Relaxed structures: PdNiGe2

Biaxial strain was applied to PdNiGe2 in the (001) plane. Positive strain is tensile. Indices refer to the conventional cell of the ordered crystal (Pmn21). The atoms and the rest of the lattice relaxed, so that the only stress is the imposed one.

PdNiGe2 (Pmn21), +1.2% biaxial strain in the (001) plane, relaxed in PBE (VASP):
{"group": "Pmn2_1", "cell": {"a": 3.596, "b": 5.697, "c": 6.015}, "sites": [["Ge", "2a", 0, 0.4432, 0.0853], ["Ge", "2a", 0, 0.9281, 0.4104], ["Ni", "2a", 0, 0.2513, 0.6915], ["Pd", "2a", 0, 0.7599, 0.8127]]}

PdNiGe2 (Pmn21), +2.4% biaxial strain in the (001) plane, relaxed in PBE (VASP):
{"group": "Pmn2_1", "cell": {"a": 3.639, "b": 5.764, "c": 5.929}, "sites": [["Ge", "2a", 0, 0.4427, 0.0872], ["Ge", "2a", 0, 0.9296, 0.4071], ["Ni", "2a", 0, 0.2509, 0.6919], ["Pd", "2a", 0, 0.7603, 0.8137]]}

PdNiGe2 (Pmn21), +3.6% biaxial strain in the (001) plane, relaxed in PBE (VASP):
{"group": "Pmn2_1", "cell": {"a": 3.682, "b": 5.832, "c": 5.841}, "sites": [["Ge", "2a", 0, 0.4423, 0.0894], ["Ge", "2a", 0, 0.9309, 0.4034], ["Ni", "2a", 0, 0.2502, 0.6925], ["Pd", "2a", 0, 0.7608, 0.8147]]}

PdNiGe2 (Pmn21), +3.6% biaxial strain in the (001) plane, other dimensions held, relaxed in PBE (VASP):
{"group": "Pmn2_1", "cell": {"a": 3.682, "b": 5.832, "c": 6.098}, "sites": [["Ge", "2a", 0, 0.4467, 0.0865], ["Ge", "2a", 0, 0.9329, 0.4096], ["Ni", "2a", 0, 0.2465, 0.6941], ["Pd", "2a", 0, 0.7567, 0.8099]]}
